Crystal record: InAl5Sb5As (Pm)

This crystal was modelled from InAl5Sb6 (Pm; itself made from AlSb by substitution) by replacing 16.7% of the Sb by As in an ordered pattern.

How was it computed?
Structure relaxed by r2SCAN in the program VASP. Also run on that structure: the hybrid HSE06@PBE (GPAW). Relaxed separately: PBEsol (VASP).

Computing times, on virtual CPUs of a shared Intel Xeon server
Method | k-points | One run
r2SCAN (VASP) | 3×6×2 | not given
PBEsol (VASP) | 3×6×2 | not given
TPSS (VASP) | 3×6×2 | not given
HSE06@PBE (GPAW) | 2×3×1 | 69 s on 4 CPUs
One run is the wall time to compute the 12-atom cell from scratch, at fixed geometry with those k-points, plus any analysis of its bands, orbitals and charges, which differs between methods.

Spin-orbit coupling is left out of the properties listed below, though the crystal holds Sb.

Where are the atoms?
data_InAl5Sb5As
_symmetry_space_group_name_H-M 'Pm'
_symmetry_Int_Tables_number 6
_cell_length_a 7.547
_cell_length_b 4.368
_cell_length_c 10.659
_cell_angle_alpha 90
_cell_angle_beta 90.08
_cell_angle_gamma 90
loop_
_atom_site_label
_atom_site_fract_x
_atom_site_fract_y
_atom_site_fract_z
Al1 0.4851 0.5 0.9951
Al2 0.6658 0 0.6657
Al3 0.8317 0.5 0.3346
Al4 0.171 0.5 0.6762
Al5 0.3336 0 0.3367
In1 0.0124 0 0.9916
As1 0.1796 0.5 0.9086
Sb1 0.6542 0 0.9141
Sb2 0.8368 0.5 0.5868
Sb3 0.0011 0 0.2555
Sb4 0.332 0 0.5868
Sb5 0.4965 0.5 0.2483

What does the calculation predict?
Property | Method and value
Band gap (eV) | r2SCAN gives 1.08, HSE06@PBE gives 1.33, PBEsol gives 0.67
Formation energy (eV/atom) | r2SCAN gives −0.292, PBEsol gives −0.136
Volume per atom (Å³) | r2SCAN gives 29.28, PBEsol gives 29.06
Harmonic-mean electron mass (m_e) | PBEsol gives 0.082

In r2SCAN the gap is direct; the valence edge is mainly Sb p.

What is known of its stability?
At 0 K, the machine-learned potential PET-MAD-S 1.6 finds no imaginary vibration in a supercell of 24 atoms. Its r2SCAN energy of mixing from InAl5Sb6 and InAl5As6 in the Pm structure is +12 meV/atom.